Relaxed structures: Mg3Sn5O8

One point defect at a time was put into Mg3Sn5O8: O vacancy (site 4 of 8); Sn vacancy (site 3 of 5). The perfect cell has 32 atoms. Its lattice was held, and the atoms relaxed.

Mg3Sn5O8 (Pm), relaxed in r2SCAN+rVV10 (our DFT code):
{"group": "Pm", "cell": {"a": 4.407, "b": 3.928, "c": 14.122, "beta": 97.95}, "sites": [["Mg", "1a", 0.1974, 0, 0.4128], ["Mg", "1a", 0.832, 0, 0.8728], ["Mg", "1b", 0.7903, 0.5, 0.4622], ["O", "1a", 0.0422, 0, 0.0068], ["O", "1a", 0.1726, 0, 0.2689], ["O", "1a", 0.7517, 0, 0.458], ["O", "1a", 0.8992, 0, 0.7363], ["O", "1b", 0.0866, 0.5, 0.1367], ["O", "1b", 0.2349, 0.5, 0.4169], ["O", "1b", 0.8138, 0.5, 0.6059], ["O", "1b", 0.9431, 0.5, 0.871], ["Sn", "1a", 0.5835, 0, 0.6087], ["Sn", "1a", 0.8431, 0, 0.1401], ["Sn", "1b", 0.1345, 0.5, 0.7342], ["Sn", "1b", 0.2728, 0.5, 0.0023], ["Sn", "1b", 0.4022, 0.5, 0.2665]]}

Mg3Sn5O8 (Pm), relaxed in LDA (CP2K):
{"group": "Pm", "cell": {"a": 4.337, "b": 3.936, "c": 14.083, "beta": 97.68}, "sites": [["Mg", "1a", 0.2073, 0, 0.4128], ["Mg", "1a", 0.8298, 0, 0.8732], ["Mg", "1b", 0.7848, 0.5, 0.4624], ["O", "1a", 0.0452, 0, 0.0071], ["O", "1a", 0.1749, 0, 0.2679], ["O", "1a", 0.7456, 0, 0.4578], ["O", "1a", 0.8996, 0, 0.7366], ["O", "1b", 0.0832, 0.5, 0.1362], ["O", "1b", 0.2408, 0.5, 0.417], ["O", "1b", 0.8082, 0.5, 0.6066], ["O", "1b", 0.9454, 0.5, 0.8712], ["Sn", "1a", 0.578, 0, 0.6108], ["Sn", "1a", 0.84, 0, 0.1401], ["Sn", "1b", 0.1356, 0.5, 0.733], ["Sn", "1b", 0.2768, 0.5, 0.003], ["Sn", "1b", 0.4047, 0.5, 0.2643]]}

A neutral O vacancy (site 4 of 8) in Mg3Sn5O8 (Pm), 32-atom cell, relaxed in r2SCAN+D3(BJ) (our DFT code):
31
Lattice="-4.395 3.9262 0.2991 -4.395 -3.9262 0.2991 3.4192 0 13.7847" pbc="T T T"
Sn -3.229 -1.962 0.221
Sn -3.229 1.962 0.221
O -4.26 0 0.327
O -8.618 0 0.646
Sn -0.828 0 2.025
O -4.152 -1.973 2.165
O -4.152 1.973 2.165
Sn -5.228 0 2.288
O 0.488 0 3.759
Sn -2.874 -1.985 3.92
Sn -2.874 1.985 3.92
O -3.89 0 3.952
Mg -4.124 0 5.911
Mg 0.65 0 5.862
O -3.664 -1.904 6.084
O -3.664 1.904 6.084
Mg -1.422 -1.983 6.606
O -5.996 0 6.571
Mg -1.422 1.983 6.606
O -1.275 0 6.721
O -1.406 -2.058 8.627
Sn -2.347 0 8.647
O -1.406 2.058 8.627
Sn 1.941 0 8.854
Sn -0.129 -2.02 10.317
Sn -0.129 2.02 10.317
O -1.058 0 10.374
Mg 2.725 0 12.056
O -1.193 -1.984 12.24
O -1.193 1.984 12.24
Mg -1.629 0 12.287

A neutral O vacancy (site 4 of 8) in Mg3Sn5O8 (Pm), 32-atom cell, relaxed in rVV10 (our DFT code):
31
Lattice="-4.4428 3.9797 0.3161 -4.4428 -3.9797 0.3161 3.4398 0 14.325" pbc="T T T"
Sn -3.262 -1.994 0.241
Sn -3.262 1.994 0.241
O -4.333 0 0.309
O -8.756 0 0.668
Sn -0.84 0 2.108
O -4.174 -2.001 2.252
O -4.174 2.001 2.252
Sn -5.279 0 2.377
O 0.472 0 3.937
Sn -2.881 -2.013 4.089
O -3.945 0 4.129
Sn -2.881 2.013 4.089
Mg -4.198 0 6.107
Mg 0.635 0 6.052
O -3.651 -1.911 6.342
O -3.651 1.911 6.342
O -6.063 0 6.811
Mg -1.489 -2.014 6.919
Mg -1.489 2.014 6.919
O -1.246 0 6.996
O -1.434 -2.107 8.955
Sn -2.389 0 8.997
O -1.434 2.107 8.955
Sn 1.899 0 9.195
Sn -0.154 -2.078 10.725
Sn -0.154 2.078 10.725
O -1.096 0 10.804
Mg 2.762 0 12.541
O -1.248 -2.022 12.712
O -1.248 2.022 12.712
Mg -1.6 0 12.753

A neutral O vacancy (site 4 of 8) in Mg3Sn5O8 (Pm), 32-atom cell, relaxed in r2SCAN+rVV10 (our DFT code):
31
Lattice="-4.3963 3.9277 0.3026 -4.3963 -3.9277 0.3026 3.4092 0 13.7846" pbc="T T T"
Sn -3.231 -1.961 0.224
Sn -3.231 1.961 0.224
O -4.263 0 0.331
O -8.619 0 0.655
Sn -0.83 0 2.024
O -4.155 -1.974 2.168
O -4.155 1.974 2.168
Sn -5.232 0 2.291
O 0.487 0 3.757
Sn -2.876 -1.986 3.921
Sn -2.876 1.986 3.921
O -3.892 0 3.954
Mg -4.127 0 5.914
Mg 0.646 0 5.861
O -3.666 -1.905 6.086
O -3.666 1.905 6.086
Mg -1.425 -1.984 6.609
O -6 0 6.577
Mg -1.425 1.984 6.609
O -1.279 0 6.724
O -1.413 -2.058 8.632
O -1.413 2.058 8.632
Sn -2.355 0 8.65
Sn 1.932 0 8.851
Sn -0.137 -2.019 10.324
Sn -0.137 2.019 10.324
O -1.068 0 10.379
Mg 2.709 0 12.058
O -1.203 -1.985 12.245
O -1.203 1.985 12.245
Mg -1.646 0 12.291

A neutral O vacancy (site 4 of 8) in Mg3Sn5O8 (Pm), 32-atom cell, relaxed in LDA (CP2K):
31
Lattice="-4.3267 3.9363 0.2915 -4.3267 -3.9363 0.2915 3.3882 0 13.7598" pbc="T T T"
Sn -3.156 -1.973 0.224
Sn -3.156 1.973 0.224
O -4.171 0 0.329
O -8.476 0 0.627
Sn -0.834 0 2.007
O -4.095 -1.984 2.149
O -4.095 1.984 2.149
Sn -5.145 0 2.282
O 0.477 0 3.741
Sn -2.811 -2.006 3.878
O -3.794 0 3.926
Sn -2.811 2.006 3.878
Mg 0.62 0 5.847
Mg -4.004 0 5.899
O -3.592 -1.92 6.063
O -3.592 1.92 6.063
Mg -1.426 -1.993 6.592
O -5.896 0 6.559
Mg -1.426 1.993 6.592
O -1.3 0 6.705
O -1.384 -2.056 8.626
O -1.384 2.056 8.626
Sn -2.323 0 8.665
Sn 1.92 0 8.837
Sn -0.081 -2.002 10.282
Sn -0.081 2.002 10.282
O -1.017 0 10.359
Mg 2.686 0 12.014
O -1.132 -1.986 12.208
O -1.132 1.986 12.208
Mg -1.598 0 12.271

A neutral Sn vacancy (site 3 of 5) in Mg3Sn5O8 (Pm), 32-atom cell, relaxed in r2SCAN+D3(BJ) (our DFT code):
31
Lattice="-4.395 3.9262 0.2991 -4.395 -3.9262 0.2991 3.4192 0 13.7847" pbc="T T T"
O -3.856 -0.058 0.332
O -8.264 0.068 0.659
Sn -0.485 0.016 1.957
O -3.908 1.985 2.076
O -3.841 -1.98 2.156
Sn -4.927 -0.014 2.157
O 0.834 -0.034 3.662
Sn -2.504 1.932 3.725
O -3.62 0.041 3.807
Sn -2.609 -1.932 3.884
Mg 0.921 -0.118 5.672
Mg -4.137 0.129 5.712
O -3.017 1.776 5.786
O -3.566 -1.805 5.905
O -5.842 0.138 6.625
Mg -1.293 1.97 6.846
Mg -1.794 -1.886 6.908
O -0.564 -0.165 7.063
O -2.689 -2.319 8.621
O -2.309 2.176 8.604
Sn 0.847 -0.209 8.893
Sn -3.361 0.415 9.088
Sn -1.305 -2.014 10.192
O 1.987 0.311 10.567
O -2.268 -0.256 10.678
O -0.659 -1.955 12.172
Mg -1.192 0.124 12.278
O -0.657 1.978 12.335
Mg -1.291 3.802 12.375
Sn 0.574 -1.969 13.976
Sn 0.575 1.981 13.964

A neutral Sn vacancy (site 3 of 5) in Mg3Sn5O8 (Pm), 32-atom cell, relaxed in rVV10 (our DFT code):
31
Lattice="-4.4428 3.9797 0.3161 -4.4428 -3.9797 0.3161 3.4398 0 14.325" pbc="T T T"
Sn -2.886 -2 0.238
Sn -2.922 2.007 0.233
O -3.975 -0.082 0.354
O -8.452 0.092 0.686
Sn -0.547 0.027 2.044
O -4.01 2.016 2.176
O -3.909 -2.014 2.286
Sn -5.033 -0.032 2.258
O 0.759 -0.045 3.855
Sn -2.594 1.954 3.912
O -3.767 0.053 4.004
Sn -2.698 -1.965 4.103
Mg 0.878 -0.155 5.904
Mg -4.243 0.148 5.955
O -3.073 1.789 6.026
O -3.691 -1.8 6.204
O -5.966 0.193 6.867
Mg -1.302 1.909 7.063
Mg -1.862 -1.882 7.169
O -0.672 -0.172 7.217
O -2.218 2.17 8.88
O -2.623 -2.257 8.974
Sn 0.996 -0.203 9.207
Sn -3.293 0.369 9.434
Sn -1.184 -2.023 10.585
O 2.149 0.305 10.921
O -2.183 -0.249 11.095
O -0.589 -1.974 12.636
Mg -1.186 0.11 12.762
O -0.698 1.998 12.864
Mg -5.701 -0.111 13.143

A neutral Sn vacancy (site 3 of 5) in Mg3Sn5O8 (Pm), 32-atom cell, relaxed in r2SCAN+rVV10 (our DFT code):
31
Lattice="-4.3963 3.9277 0.3026 -4.3963 -3.9277 0.3026 3.4092 0 13.7846" pbc="T T T"
O -3.85 -0.057 0.335
O -8.261 0.067 0.666
Sn -0.481 0.014 1.954
O -3.901 1.986 2.078
O -3.84 -1.98 2.155
Sn -4.924 -0.012 2.158
O 0.841 -0.033 3.657
Sn -2.501 1.932 3.73
O -3.614 0.04 3.807
Sn -2.603 -1.933 3.881
Mg 0.913 -0.113 5.669
Mg -4.143 0.124 5.711
O -3.03 1.778 5.789
O -3.56 -1.809 5.899
O -5.847 0.131 6.634
Mg -1.795 -1.89 6.912
Mg -1.309 1.975 6.858
O -0.568 -0.161 7.071
O -2.701 -2.32 8.622
O -2.326 2.177 8.614
Sn 0.832 -0.206 8.895
Sn -3.379 0.414 9.095
Sn -1.32 -2.014 10.198
O 1.97 0.315 10.57
O -2.285 -0.258 10.685
O -0.675 -1.956 12.18
Mg -1.208 0.125 12.285
O -0.668 1.979 12.339
Mg -1.307 3.802 12.381
Sn 0.565 -1.97 13.978
Sn 0.57 1.981 13.965
